Trigonal Hg3Zn2S3Se2 from first principles

This crystal was modelled from Cd3Zn2S3Se2 (R3m; itself made from CdS by substitution) by replacing Cd by Hg.

We optimised the atoms and lattice with plane-wave PBEsol in VASP, keeping the symmetry. We then ran revTPSS (VASP) on the result. For comparison we relaxed it with the machine-learned potential SevenNet-l3i5.

Computing times, on virtual CPUs of a shared server
Method | k-points | Work | Runs | Total CPU time
PBEsol (VASP) | 7×7×7 | 5 cells of 10 atoms, relaxed | 61 | 2.5 h
revTPSS (VASP) | 7×7×7 | 5 cells of 10 atoms, fixed geometry | 35 | 6.2 h
SevenNet-l3i5 | n/a | 5 cells of 10 atoms, relaxed, some with phonons and elastic constants | 243 | 4.8 min
This crystal was computed as one of a series. A total includes any relaxation, mostly from another method's geometry, and further runs for band edges, spin states, other properties or references, whose cells and meshes can differ.

Spin-orbit coupling is left out of the properties listed below, though the crystal holds Hg. The formation energy's elemental references include the S8 molecule.

data_Hg3Zn2S3Se2
_symmetry_space_group_name_H-M 'R3m'
_symmetry_Int_Tables_number 160
_cell_length_a 4.089
_cell_length_b 4.089
_cell_length_c 50.146
_cell_angle_alpha 90
_cell_angle_beta 90
_cell_angle_gamma 120
loop_
_atom_site_label
_atom_site_fract_x
_atom_site_fract_y
_atom_site_fract_z
S1 0 0 0.0487
S2 0 0 0.8478
S3 0 0 0.6466
Zn1 0 0 0.8018
Zn2 0 0 0.6006
Se1 0 0 0.4534
Se2 0 0 0.2522
Hg1 0 0 0.9984
Hg2 0 0 0.4008
Hg3 0 0 0.1997

Zn has 1 S at 2.31 and 3 Se at 2.48 Å.

Property | PBEsol | SevenNet-l3i5 | revTPSS
Band gap (eV) | 0.00 | n/a | 0.21
Formation energy (eV/atom) | −0.381 | −0.376 | n/a
Volume per atom (Å³) | 24.21 | 25.67 | n/a
Bulk modulus (GPa) | n/a | 52 | n/a

It has no band gap in PBEsol. The force field Stillinger-Weber disagrees on the bulk modulus, giving 71 GPa.

At 0 K, SevenNet-l3i5 finds no imaginary vibration in a supercell of 40 atoms.